Ba2Au2STeF2 (P4mm)

This crystal was derived from Ba2Cu2STeF2 (P4mm) by replacing Cu by Au.

HSE06: hybrid DFT (VASP), gave the structure
r2SCAN: meta-GGA DFT (VASP), relaxed for itself
PET-MAD-S 1.6: machine-learned potential, relaxed for itself

Computing times, on virtual CPUs of a shared Intel Xeon server
Method | k-points | One run
HSE06 (VASP) | 4×4×2 | 4.4 min on 16 CPUs
r2SCAN (VASP) | 5×5×3 | 3.3 min on 2 CPUs
revTPSS (VASP) | 5×5×3 | 8.2 min on 1 CPU
MN15 (VASP) | 3×3×2 | 7.2 min on 2 CPUs
PET-MAD-S 1.6 | n/a | under 1 s on 1 CPU
One run is the wall time to compute the 8-atom cell from scratch, at fixed geometry with those k-points, plus any analysis of its bands, orbitals and charges, which differs between methods. Semilocal runs correct the energies, forces and stresses of HSE06 (VASP) for a coarse k-mesh, and a single run's time leaves them out.

A machine-learned potential finds that this structure, once disturbed, distorts and gains at least 109 meV per atom. Spin-orbit coupling is left out of the properties listed below, though the crystal holds Te. The formation energy's elemental references include the S8 molecule. The HSE06 k-mesh is coarse, which can put its gap about 0.05 eV off.

The crystal is tetragonal (P4mm). Its primitive cell in POSCAR format:
Ba2Au2STeF2
1.0
4.402 0 0
0 4.402 0
0 0 9.4094
F S Au Te Ba
2 1 2 1 2
Direct
0.5 0 0.1743
0 0.5 0.1743
0.5 0.5 0.8704
0.5 0 0.6965
0 0.5 0.6965
0 0 0.5095
0 0 0.0088
0.5 0.5 0.326

Property | Method and value
Band gap (eV) | HSE06 gives 1.44, r2SCAN gives 0.97
Formation energy (eV/atom) | HSE06 gives −2.015, r2SCAN gives −2.086, PET-MAD-S 1.6 gives −2.100
Volume per atom (Å³) | HSE06 gives 22.79, r2SCAN gives 22.71, PET-MAD-S 1.6 gives 23.03
Harmonic-mean electron mass (m_e) | r2SCAN gives 0.330
Harmonic-mean hole mass (m_e) | r2SCAN gives 0.59

In HSE06 the gap is direct; the valence edge is mainly Te p and Au d. MN15 typically makes a semiconductor's gap 1.1 eV too wide. The hybrid MN15 in the program VASP disagrees on the band gap, giving 2.82 eV. PBEsol+D3 in the program GPAW disagrees on the band gap, giving 0.49 eV.

At 0 K, PET-MAD-S 1.6 finds it unstable, with imaginary vibration at the zone centre (down to 67i cm⁻¹).